Relaxed structures: Cs4IrS4

In Cs4IrS4, every Cs atom was replaced by Na, K, Rb or Tl. Each began in the structure of Cs4IrS4, and the atoms and the lattice relaxed within its symmetry.

Cs4IrS4 (C2/m), spin-polarized, not the ground state, relaxed in HISS:
{"group": "C2/m", "cell": {"a": 11.249, "b": 7.978, "c": 7.359, "beta": 101.66}, "sites": [["Cs", "4i", 0.131, 0.5, 0.8542], ["Cs", "4i", 0.1776, 0, 0.6194], ["Ir", "2a", 0, 0, 0], ["S", "8j", 0.0958, 0.2025, 0.1976]]}

Na4IrS4 (C2/m), spin-polarized, not the ground state, relaxed in r2SCAN:
{"group": "C2/m", "cell": {"a": 8.796, "b": 6.95, "c": 6.514, "beta": 96.49}, "sites": [["Ir", "2a", 0, 0, 0], ["Na", "4i", 0.1455, 0.5, 0.8824], ["Na", "4i", 0.1764, 0, 0.6003], ["S", "8j", 0.094, 0.2311, 0.2331]]}

Na4IrS4 (C2/m), spin-polarized, not the ground state, relaxed in HSE06:
{"group": "C2/m", "cell": {"a": 8.834, "b": 7.027, "c": 6.536, "beta": 97.09}, "sites": [["Ir", "2a", 0, 0, 0], ["Na", "4i", 0.1425, 0.5, 0.8821], ["Na", "4i", 0.1774, 0, 0.5965], ["S", "8j", 0.0943, 0.2282, 0.2312]]}

K4IrS4 (C2/m), spin-polarized, not the ground state, relaxed in r2SCAN:
{"group": "C2/m", "cell": {"a": 9.976, "b": 7.522, "c": 7.002, "beta": 99.17}, "sites": [["Ir", "2a", 0, 0, 0], ["K", "4i", 0.1396, 0.5, 0.8721], ["K", "4i", 0.1762, 0, 0.6102], ["S", "8j", 0.0949, 0.2159, 0.2144]]}

K4IrS4 (C2/m), spin-polarized, not the ground state, relaxed in HSE06:
{"group": "C2/m", "cell": {"a": 10.034, "b": 7.549, "c": 7.061, "beta": 99.63}, "sites": [["Ir", "2a", 0, 0, 0], ["K", "4i", 0.1391, 0.5, 0.8741], ["K", "4i", 0.1774, 0, 0.6072], ["S", "8j", 0.0939, 0.2139, 0.2129]]}

Rb4IrS4 (C2/m), spin-polarized, not the ground state, relaxed in r2SCAN:
{"group": "C2/m", "cell": {"a": 10.552, "b": 7.766, "c": 7.187, "beta": 100.25}, "sites": [["Ir", "2a", 0, 0, 0], ["Rb", "4i", 0.137, 0.5, 0.865], ["Rb", "4i", 0.1761, 0, 0.6163], ["S", "8j", 0.0948, 0.2097, 0.2075]]}

Rb4IrS4 (C2/m), spin-polarized, not the ground state, relaxed in HISS:
{"group": "C2/m", "cell": {"a": 10.539, "b": 7.744, "c": 7.218, "beta": 100.68}, "sites": [["Ir", "2a", 0, 0, 0], ["Rb", "4i", 0.1359, 0.5, 0.8675], ["Rb", "4i", 0.1777, 0, 0.612], ["S", "8j", 0.0942, 0.2082, 0.2059]]}

Rb4IrS4 (C2/m), spin-polarized, not the ground state, relaxed in HSE06:
{"group": "C2/m", "cell": {"a": 10.568, "b": 7.787, "c": 7.27, "beta": 100.6}, "sites": [["Ir", "2a", 0, 0, 0], ["Rb", "4i", 0.1373, 0.5, 0.8692], ["Rb", "4i", 0.1774, 0, 0.6119], ["S", "8j", 0.0931, 0.2079, 0.2062]]}

Tl4IrS4 (C2/m), unstable to distortion according to a learned potential, relaxed in r2SCAN:
{"group": "C2/m", "cell": {"a": 10.728, "b": 7.158, "c": 5.523, "beta": 98.93}, "sites": [["Ir", "2a", 0, 0, 0], ["S", "8j", 0.1128, 0.2297, 0.2481], ["Tl", "4i", 0.1122, 0.5, 0.7808], ["Tl", "4i", 0.1648, 0, 0.6587]]}

Tl4IrS4 (C2/m), unstable to distortion according to a learned potential, relaxed in HSE06:
{"group": "C2/m", "cell": {"a": 10.644, "b": 7.139, "c": 5.487, "beta": 98.81}, "sites": [["Ir", "2a", 0, 0, 0], ["S", "8j", 0.1156, 0.2286, 0.2496], ["Tl", "4i", 0.1124, 0.5, 0.7814], ["Tl", "4i", 0.1614, 0, 0.6543]]}

Rb4IrS4 (C2/m), held on the lattice of Cs4IrS4, spin-polarized, relaxed in PBEsol:
{"group": "C2/m", "cell": {"a": 11.129, "b": 7.853, "c": 7.187, "beta": 101.12}, "sites": [["Ir", "2a", 0, 0, 0], ["Rb", "4i", 0.133, 0.5, 0.8649], ["Rb", "4i", 0.1761, 0, 0.6147], ["S", "8j", 0.0991, 0.2069, 0.2]]}

Rb4IrS4 (C2/m), held on the lattice of Cs4IrS4, spin-polarized, relaxed in r2SCAN:
{"group": "C2/m", "cell": {"a": 11.37, "b": 7.997, "c": 7.264, "beta": 101.25}, "sites": [["Ir", "2a", 0, 0, 0], ["Rb", "4i", 0.1318, 0.5, 0.8655], ["Rb", "4i", 0.175, 0, 0.6141], ["S", "8j", 0.0985, 0.205, 0.1988]]}

Rb4IrS4 (C2/m), held on the lattice of Cs4IrS4, spin-polarized, relaxed in HSE06:
{"group": "C2/m", "cell": {"a": 11.284, "b": 8.029, "c": 7.419, "beta": 101.51}, "sites": [["Ir", "2a", 0, 0, 0], ["Rb", "4i", 0.1342, 0.5, 0.8749], ["Rb", "4i", 0.1763, 0, 0.605], ["S", "8j", 0.095, 0.2029, 0.1983]]}
